Relaxed structures: RbKAuSb

One point defect at a time was put into RbKAuSb: K vacancy; K-on-Au antisite; H interstitial. The perfect cell has 32 atoms. Its lattice was held, and the atoms relaxed.

RbKAuSb (Ama2), relaxed in PBEsol:
{"group": "Ama2", "cell": {"a": 6.601, "b": 7.857, "c": 10.693}, "sites": [["Au", "4a", 0, 0, 0.3228], ["K", "4b", 0.25, 0.3308, 0.1617], ["Rb", "4b", 0.25, 0.3308, 0.4996], ["Sb", "4b", 0.25, 0.2377, 0.8316]]}

RbKAuSb (Ama2), relaxed in r2SCAN+D3(BJ):
{"group": "Ama2", "cell": {"a": 6.632, "b": 7.874, "c": 10.639}, "sites": [["Au", "4a", 0, 0, 0.3224], ["K", "4b", 0.25, 0.3313, 0.1623], ["Rb", "4b", 0.25, 0.3308, 0.4993], ["Sb", "4b", 0.25, 0.2372, 0.8317]]}

A neutral K vacancy in RbKAuSb (Ama2), 32-atom cell, spin-polarized, relaxed in r2SCAN:
31
Lattice="-6.781 7.883 0 6.781 7.883 0 0 0 -10.7887" pbc="T T T"
Rb 1.695 6.574 -10.736
Rb -1.707 9.139 -10.709
Rb 5.097 9.139 -10.709
K 1.695 2.59 -9.129
K -1.691 5.299 -8.993
K 1.695 10.564 -9.001
K -1.699 13.182 -8.993
Sb -5.086 6.145 -7.676
Au -0.121 0.163 -7.476
Au -3.27 8.046 -7.476
Sb 1.695 5.761 -7.164
Au 0.105 7.894 -7.21
Au 3.286 7.894 -7.21
Sb -1.521 9.998 -7.108
Sb 4.912 9.998 -7.108
Rb 1.695 2.45 -5.433
Rb -1.959 5.473 -5.351
Rb -1.431 13.356 -5.351
Rb 1.695 10.756 -5.279
K 1.695 6.491 -3.641
K -1.762 9.172 -3.569
K 5.153 9.172 -3.569
Au -3.232 3.8 -1.92
Au -0.159 11.683 -1.92
Au 0.115 3.855 -1.767
Au 3.276 3.855 -1.767
Sb -1.557 5.871 -1.755
Sb 4.947 5.871 -1.755
Sb -5.086 9.635 -1.84
Sb 1.695 9.786 -1.777
Rb -5.086 6.329 -0.694

A neutral K vacancy in RbKAuSb (Ama2), 32-atom cell, spin-polarized, relaxed in PBEsol (doubtful):
31
Lattice="-6.6009 7.8567 0 6.6009 7.8567 0 0 0 -10.6935" pbc="T T T"
Rb 1.65 6.57 -10.636
Rb -1.708 9.079 -10.593
Rb 5.008 9.079 -10.593
K -1.668 5.255 -8.962
K -1.632 13.112 -8.962
K 1.65 2.557 -8.931
K 1.65 10.543 -8.94
Sb -4.951 6.074 -7.581
Au -3.164 7.979 -7.362
Au 6.465 7.979 -7.362
Au 0.092 7.87 -7.154
Au 3.208 7.87 -7.154
Sb 1.65 5.732 -7.111
Sb -1.489 9.989 -7.053
Sb 4.789 9.989 -7.053
Rb 1.65 2.512 -5.281
Rb -1.883 5.406 -5.302
Rb -1.418 13.263 -5.302
Rb 1.65 10.747 -5.232
K 1.65 6.527 -3.639
K -1.702 9.087 -3.589
K 5.003 9.087 -3.589
Au 0.031 3.826 -1.889
Au -3.331 11.683 -1.889
Au -3.048 3.78 -1.847
Sb -1.501 5.947 -1.775
Sb 4.802 5.947 -1.775
Sb 1.65 9.811 -1.761
Au -0.253 11.637 -1.847
Sb -4.951 9.639 -1.714
Rb -4.951 6.315 -0.673

A neutral K vacancy in RbKAuSb (Ama2), 32-atom cell, spin-polarized, relaxed in r2SCAN+D3(BJ):
31
Lattice="-6.6322 7.8739 0 6.6322 7.8739 0 0 0 -10.6393" pbc="T T T"
Rb 1.658 6.593 -10.57
Rb -1.671 9.103 -10.561
Rb 4.987 9.103 -10.561
K 1.658 2.621 -8.993
K -1.643 5.277 -8.88
K 1.658 10.57 -8.891
K -1.673 13.151 -8.88
Sb -4.974 6.091 -7.534
Au -0.115 0.151 -7.361
Au -3.202 8.025 -7.361
Sb 1.658 5.755 -7.051
Au 0.092 7.905 -7.105
Au 3.224 7.905 -7.105
Sb -1.809 2.153 -7.022
Sb -1.508 10.027 -7.022
Rb 1.658 2.497 -5.332
Rb -1.908 5.44 -5.274
Rb -1.408 13.314 -5.274
Rb 1.658 10.793 -5.199
K 1.658 6.528 -3.593
K -1.727 9.11 -3.554
K 5.043 9.11 -3.554
Au -3.137 3.789 -1.9
Au -0.18 11.663 -1.9
Au 0.11 3.841 -1.756
Au 3.206 3.841 -1.756
Sb -4.974 9.587 -1.805
Sb 1.658 9.757 -1.759
Sb -1.512 5.896 -1.737
Sb 4.828 5.896 -1.737
Rb -4.974 6.317 -0.649

A neutral K-on-Au antisite in RbKAuSb (Ama2), 32-atom cell, relaxed in r2SCAN:
32
Lattice="-6.781 7.883 0 6.781 7.883 0 0 0 -10.7887" pbc="T T T"
Rb 1.692 6.7 -10.702
Rb -1.692 9.066 -10.702
K 1.772 2.988 -9.054
K -1.772 12.778 -9.054
K -1.742 5.361 -8.849
K 1.742 10.405 -8.849
K 0 0 -8.721
Au -3.686 7.811 -7.276
Au 0 7.883 -7.27
Au 3.686 7.955 -7.276
Sb -1.669 2.291 -7.159
Sb 1.669 13.475 -7.159
Sb 1.874 6.004 -7.12
Sb -1.874 9.762 -7.12
Rb -1.725 5.396 -5.4
Rb 1.725 10.37 -5.4
Rb 1.654 2.652 -5.336
Rb -1.654 13.114 -5.336
K -5.103 6.488 -3.718
K 5.103 9.278 -3.718
K 1.72 6.569 -3.542
K -1.72 9.197 -3.542
Au -3.391 3.941 -2.117
Au 0.229 3.879 -1.851
Au -0.229 11.887 -1.851
Sb -1.546 5.84 -1.794
Sb 1.546 9.926 -1.794
Sb 4.964 6.125 -1.658
Sb -4.964 9.641 -1.658
Au 3.391 3.941 -1.64
Rb -4.882 6.166 -0.141
Rb 4.882 9.6 -0.141

A neutral K-on-Au antisite in RbKAuSb (Ama2), 32-atom cell, relaxed in PBEsol:
32
Lattice="-6.6009 7.8567 0 6.6009 7.8567 0 0 0 -10.6935" pbc="T T T"
Rb 1.661 6.708 -10.595
Rb -1.661 9.005 -10.595
K 1.707 2.995 -9.033
K -1.707 12.719 -9.033
K -1.671 5.308 -8.795
K 1.671 10.405 -8.795
K 0 0 -8.496
Au -3.527 7.789 -7.188
Au 0 7.857 -7.197
Au 3.527 7.924 -7.188
Sb -1.698 2.301 -7.082
Sb 1.798 5.925 -7.069
Sb -1.798 9.789 -7.069
Sb 1.698 13.412 -7.082
Rb 1.613 2.657 -5.294
Rb -1.641 5.329 -5.323
Rb 1.641 10.384 -5.323
Rb -1.613 13.057 -5.294
K -4.955 6.486 -3.694
K 4.955 9.227 -3.694
K 1.681 6.584 -3.548
K -1.681 9.129 -3.548
Au -3.3 3.928 -2.063
Au 0.259 3.896 -1.83
Sb -1.5 5.848 -1.768
Sb 1.5 9.865 -1.768
Au -0.259 11.818 -1.83
Au 3.3 3.928 -1.666
Sb 4.832 6.128 -1.671
Sb -4.832 9.586 -1.671
Rb -4.777 6.181 -0.136
Rb 4.777 9.532 -0.136

A neutral K-on-Au antisite in RbKAuSb (Ama2), 32-atom cell, relaxed in r2SCAN+D3(BJ):
32
Lattice="-6.6322 7.8739 0 6.6322 7.8739 0 0 0 -10.6393" pbc="T T T"
Rb 1.657 6.712 -10.533
Rb -1.657 9.036 -10.533
K 1.724 2.977 -8.917
K -1.724 12.771 -8.917
K 0 0 -8.66
K -1.686 5.335 -8.742
K 1.686 10.413 -8.742
Au -3.593 7.818 -7.168
Au 0 7.874 -7.15
Au 3.593 7.93 -7.168
Sb -1.631 2.282 -7.072
Sb 1.631 13.466 -7.072
Sb 1.819 5.951 -7.01
Sb -1.819 9.797 -7.01
Rb -1.675 5.355 -5.323
Rb 1.675 10.393 -5.323
Rb 1.617 2.67 -5.232
Rb -1.617 13.077 -5.232
K -4.989 6.521 -3.678
K 4.989 9.227 -3.678
K 1.686 6.601 -3.504
K -1.686 9.147 -3.504
Au -3.316 3.937 -2.11
Au 0.238 3.893 -1.825
Sb -1.512 5.867 -1.775
Sb 1.512 9.881 -1.775
Au -0.238 11.855 -1.825
Au 3.316 3.937 -1.619
Sb 4.865 6.144 -1.625
Sb -4.865 9.604 -1.625
Rb -4.774 6.164 -0.144
Rb 4.774 9.584 -0.144

A neutral H interstitial in RbKAuSb (Ama2), 32-atom cell, spin-polarized, relaxed in r2SCAN:
33
Lattice="-6.781 7.883 0 6.781 7.883 0 0 0 -10.7887" pbc="T T T"
Rb -4.967 6.504 -10.787
Rb 1.782 6.504 -10.787
K 1.796 2.595 -9.082
K 1.8 10.478 -9.082
K -1.593 5.32 -9.017
K -1.593 13.15 -8.862
Sb -1.593 2.112 -7.318
Au -6.722 7.907 -7.341
Au -3.337 7.861 -7.32
Au 0.152 7.861 -7.32
Au 3.537 7.907 -7.341
Sb 1.865 5.838 -7.201
Sb -1.593 9.854 -7.199
Sb 1.731 13.721 -7.201
Rb 1.8 2.567 -5.459
Rb 1.796 10.45 -5.459
Rb -1.593 5.368 -5.42
Rb -1.593 13.092 -5.363
K 5.188 9.443 -3.762
K -5.141 6.545 -3.661
K 1.956 6.545 -3.661
K -1.593 9.193 -3.616
H 5.189 6.915 -3.351
Au -3.315 3.961 -1.931
Au 0.13 3.961 -1.931
Sb -5.046 9.715 -1.866
Sb 1.861 9.715 -1.866
Au -3.368 11.751 -1.933
Au 0.183 11.751 -1.933
Sb -1.593 5.973 -1.807
Sb -1.593 13.672 -1.629
Rb 5.188 9.219 -0.086
Rb -1.593 9.235 -0.009

A neutral H interstitial in RbKAuSb (Ama2), 32-atom cell, spin-polarized, relaxed in PBEsol:
33
Lattice="-6.6009 7.8567 0 6.6009 7.8567 0 0 0 -10.6935" pbc="T T T"
Rb -4.817 6.517 -10.682
Rb 1.716 6.517 -10.682
K 1.753 2.597 -8.986
K -1.55 5.271 -8.966
K 1.748 10.454 -8.986
K -1.55 13.076 -8.856
Sb -1.55 2.122 -7.218
Au -3.248 7.83 -7.243
Au 0.147 7.83 -7.243
Au -6.568 7.854 -7.247
Au 3.468 7.854 -7.247
Sb 1.816 5.788 -7.147
Sb -1.55 9.846 -7.141
Sb 1.684 13.645 -7.147
Rb 1.747 2.589 -5.378
Rb -1.55 5.295 -5.369
Rb 1.754 10.446 -5.378
Rb -1.55 13.002 -5.336
K -4.894 6.563 -3.674
K 1.794 6.563 -3.674
K 5.051 9.351 -3.711
K -1.55 9.168 -3.603
H 5.051 6.805 -3.276
Au -3.226 3.958 -1.925
Au 0.125 3.958 -1.925
Au -3.32 11.758 -1.942
Au 0.22 11.758 -1.942
Sb -1.55 5.992 -1.816
Sb -4.913 9.672 -1.821
Sb 1.813 9.672 -1.821
Sb -1.55 13.678 -1.676
Rb -1.55 9.184 -0.008
Rb 5.051 9.18 -0.027

A neutral H interstitial in RbKAuSb (Ama2), 32-atom cell, spin-polarized, relaxed in r2SCAN+D3(BJ):
33
Lattice="-6.6322 7.8739 0 6.6322 7.8739 0 0 0 -10.6393" pbc="T T T"
Rb -4.856 6.527 -10.625
Rb 1.74 6.527 -10.625
K 1.764 2.618 -8.962
K 1.753 10.492 -8.962
K -1.558 5.289 -8.899
K -1.558 13.111 -8.757
Sb -1.558 2.125 -7.201
Au -6.573 7.886 -7.232
Au -3.266 7.851 -7.217
Au 0.151 7.851 -7.217
Au 3.458 7.886 -7.232
Sb 1.819 5.796 -7.1
Sb -1.558 9.869 -7.109
Sb 1.698 13.67 -7.1
Rb 1.757 2.583 -5.37
Rb 1.76 10.457 -5.37
Rb -1.558 5.325 -5.337
Rb -1.558 13.03 -5.279
K 5.075 9.409 -3.693
K -5.026 6.566 -3.625
K 1.911 6.566 -3.625
K -1.558 9.15 -3.586
H 5.075 6.903 -3.344
Au -3.258 3.959 -1.902
Au 0.143 3.959 -1.902
Au -3.29 11.757 -1.911
Au 0.175 11.757 -1.911
Sb -1.558 5.984 -1.785
Sb -4.917 9.681 -1.834
Sb 1.802 9.681 -1.834
Sb -1.558 13.712 -1.617
Rb 5.075 9.2 -0.061
Rb -1.558 9.202 -0.012
